Relaxed structures: Ni3Bi2Se2

In Ni3Bi2Se2, one Se atom in 8 was replaced by P, S or Te. All runs used one cell of 28 atoms, in which the atoms and the lattice relaxed.

Ni3Bi2Se2 (I213), relaxed in r2SCAN:
{"group": "I2_13", "cell": {"a": 8.158}, "sites": [["Bi", "8a", 0.0139, 0.0139, 0.0139], ["Ni", "12b", 0, 0.25, 0.269], ["Se", "8a", 0.2219, 0.2781, 0.7219]]}

Ni3Bi2Se2 (I213), relaxed in PBEsol:
{"group": "I2_13", "cell": {"a": 8.055}, "sites": [["Bi", "8a", 0.0119, 0.0119, 0.0119], ["Ni", "12b", 0, 0.25, 0.265], ["Se", "8a", 0.2195, 0.2805, 0.7195]]}

P substituting for Se in Ni3Bi2Se2 (I213), 1 in 8, relaxed in r2SCAN:
{"group": "R3", "cell": {"a": 11.535, "c": 13.971}, "sites": [["Bi", "3a", 0, 0, 0.2452], ["Bi", "3a", 0, 0, 0.7635], ["Bi", "9b", 0.1573, 0.8128, 0.5824], ["Bi", "9b", 0.1584, 0.8183, 0.0771], ["Ni", "9b", 0.0027, 0.7598, 0.7462], ["Ni", "9b", 0.0083, 0.7667, 0.2431], ["Ni", "9b", 0.0722, 0.16, 0.929], ["Ni", "9b", 0.082, 0.1818, 0.4205], ["P", "3a", 0, 0, 0.0325], ["Se", "3a", 0, 0, 0.5191], ["Se", "9b", 0.1446, 0.3445, 0.8276], ["Se", "9b", 0.1492, 0.3576, 0.3207]]}

P substituting for Se in Ni3Bi2Se2 (I213), 1 in 8, relaxed in PBEsol:
{"group": "R3", "cell": {"a": 11.371, "c": 13.848}, "sites": [["Bi", "3a", 0, 0, 0.2488], ["Bi", "3a", 0, 0, 0.7612], ["Bi", "9b", 0.158, 0.8206, 0.0773], ["Bi", "9b", 0.1581, 0.8166, 0.5834], ["Ni", "9b", 0.0035, 0.7595, 0.7501], ["Ni", "9b", 0.0052, 0.7625, 0.2426], ["Ni", "9b", 0.0755, 0.1605, 0.9252], ["Ni", "9b", 0.0798, 0.1728, 0.4174], ["P", "3a", 0, 0, 0.0318], ["Se", "3a", 0, 0, 0.5263], ["Se", "9b", 0.1405, 0.3481, 0.8262], ["Se", "9b", 0.1496, 0.3567, 0.3217]]}

S substituting for Se in Ni3Bi2Se2 (I213), 1 in 8, relaxed in r2SCAN:
{"group": "R3", "cell": {"a": 11.517, "c": 14.08}, "sites": [["Bi", "3a", 0, 0, 0.2594], ["Bi", "3a", 0, 0, 0.7631], ["Bi", "9b", 0.1548, 0.8137, 0.5789], ["Bi", "9b", 0.1579, 0.8172, 0.0787], ["Ni", "9b", 0.0032, 0.7605, 0.7422], ["Ni", "9b", 0.0084, 0.7653, 0.2441], ["Ni", "9b", 0.0691, 0.1646, 0.9275], ["Ni", "9b", 0.0774, 0.1732, 0.4213], ["S", "3a", 0, 0, 0.0253], ["Se", "3a", 0, 0, 0.5267], ["Se", "9b", 0.1448, 0.3525, 0.3227], ["Se", "9b", 0.147, 0.3457, 0.8264]]}

S substituting for Se in Ni3Bi2Se2 (I213), 1 in 8, relaxed in PBEsol:
{"group": "R3", "cell": {"a": 11.372, "c": 13.907}, "sites": [["Bi", "3a", 0, 0, 0.257], ["Bi", "3a", 0, 0, 0.7615], ["Bi", "9b", 0.1546, 0.8142, 0.5786], ["Bi", "9b", 0.1604, 0.8213, 0.08], ["Ni", "9b", 0.001, 0.7561, 0.7411], ["Ni", "9b", 0.0081, 0.7647, 0.247], ["Ni", "9b", 0.0681, 0.1623, 0.9276], ["Ni", "9b", 0.0804, 0.1722, 0.4194], ["S", "3a", 0, 0, 0.0295], ["Se", "3a", 0, 0, 0.5283], ["Se", "9b", 0.1412, 0.3545, 0.3216], ["Se", "9b", 0.1466, 0.3455, 0.8259]]}

Te substituting for Se in Ni3Bi2Se2 (I213), 1 in 8, relaxed in r2SCAN:
{"group": "R3", "cell": {"a": 11.622, "c": 14.126}, "sites": [["Bi", "3a", 0, 0, 0.2665], ["Bi", "3a", 0, 0, 0.7689], ["Bi", "9b", 0.1583, 0.8097, 0.0793], ["Bi", "9b", 0.1614, 0.8162, 0.5778], ["Ni", "9b", 0.0053, 0.7599, 0.2428], ["Ni", "9b", 0.0099, 0.7663, 0.7465], ["Ni", "9b", 0.0748, 0.17, 0.4248], ["Ni", "9b", 0.0936, 0.1947, 0.9194], ["Se", "3a", 0, 0, 0.532], ["Se", "9b", 0.1518, 0.3508, 0.327], ["Se", "9b", 0.1531, 0.3651, 0.8187], ["Te", "3a", 0, 0, 0.0233]]}

Te substituting for Se in Ni3Bi2Se2 (I213), 1 in 8, relaxed in PBEsol:
{"group": "R3", "cell": {"a": 11.506, "c": 13.867}, "sites": [["Bi", "3a", 0, 0, 0.2631], ["Bi", "3a", 0, 0, 0.7705], ["Bi", "9b", 0.1597, 0.8108, 0.0812], ["Bi", "9b", 0.1653, 0.8207, 0.5772], ["Ni", "9b", 0.0059, 0.7546, 0.2455], ["Ni", "9b", 0.0096, 0.7639, 0.7466], ["Ni", "9b", 0.0723, 0.1645, 0.4236], ["Ni", "9b", 0.0971, 0.2006, 0.9175], ["Se", "3a", 0, 0, 0.538], ["Se", "9b", 0.1485, 0.3512, 0.3284], ["Se", "9b", 0.157, 0.3729, 0.8163], ["Te", "3a", 0, 0, 0.0194]]}
